Relaxed structures: BTaO4

Films of BTaO4 were cut with (100) or (110) faces. Each has the bulk's composition, and bare surfaces. The in-plane lattice was held at the bulk's, and all atoms relaxed.

BTaO4 (I41/amd), relaxed in PBEsol:
{"group": "I4_1/amd", "origin": 2, "cell": {"a": 6.219, "c": 5.48}, "sites": [["B", "4b", 0, 0.25, 0.375], ["O", "16h", 0, 0.0714, 0.1993], ["Ta", "4a", 0, 0.25, 0.875]]}

The (100) surface of BTaO4 (I41/amd), 9.3 Å film, relaxed in PBEsol:
36
Lattice="6.2187 0 0 0 5.4801 0 0 0 21.4404" pbc="T T F"
O 3.109 1.651 6.522
O 0 2.459 6.522
O 1.083 0.363 7.46
O 5.136 0.363 7.46
B 0 1.393 7.482
B 3.109 2.717 7.482
O 2.026 3.747 7.46
O 4.192 3.747 7.46
Ta 3.109 0.077 7.645
Ta 0 4.033 7.645
O 3.109 1.837 8.743
O 0 2.273 8.743
O 0 4.491 9.605
O 3.109 5.099 9.605
O 1.117 0.942 10.72
O 5.102 0.942 10.72
Ta 3.109 1.398 10.72
Ta 0 2.712 10.72
O 1.993 3.168 10.72
O 4.226 3.168 10.72
B 3.109 4.12 10.72
B 0 5.47 10.72
O 0 4.491 11.835
O 3.109 5.099 11.835
O 3.109 1.837 12.698
O 0 2.273 12.698
Ta 3.109 0.077 13.795
Ta 0 4.033 13.795
O 1.083 0.363 13.981
O 5.136 0.363 13.981
B 0 1.393 13.959
B 3.109 2.717 13.959
O 2.026 3.747 13.981
O 4.192 3.747 13.981
O 3.109 1.651 14.919
O 0 2.459 14.919

The (110) surface of BTaO4 (I41/amd), 13.2 Å film, relaxed in PBEsol:
36
Lattice="5.1811 0 0 -2.2829 4.6511 0 0 0 25.5642" pbc="T T F"
O 0.355 1.631 6.394
O 2.543 3.02 6.394
B 1.449 2.326 7.123
Ta 0 0 7.378
O 1.732 1.083 8.008
O 1.166 3.568 8.008
O 4.216 1.087 8.721
O -1.318 3.564 8.721
Ta 2.591 0 9.476
B -1.141 2.326 9.51
O 2.868 1.923 10.279
O 0.03 2.728 10.279
O 1.171 0.406 10.891
O 1.727 4.245 10.891
B 0 0 11.679
Ta 1.449 2.326 11.685
O -0.159 1.231 12.468
O 3.057 3.42 12.468
O 2.431 1.231 13.096
O 0.467 3.42 13.096
B 2.591 0 13.885
Ta -1.141 2.326 13.88
O 3.762 0.406 14.674
O -0.864 4.245 14.674
O 0.277 1.923 15.286
O 2.621 2.728 15.286
Ta 0 0 16.088
B 1.449 2.326 16.054
O 1.625 1.087 16.843
O 1.273 3.564 16.843
O 4.323 1.083 17.556
O -1.425 3.568 17.556
Ta 2.591 0 18.187
B -1.141 2.326 18.441
O 2.946 1.631 19.17
O -0.048 3.02 19.17
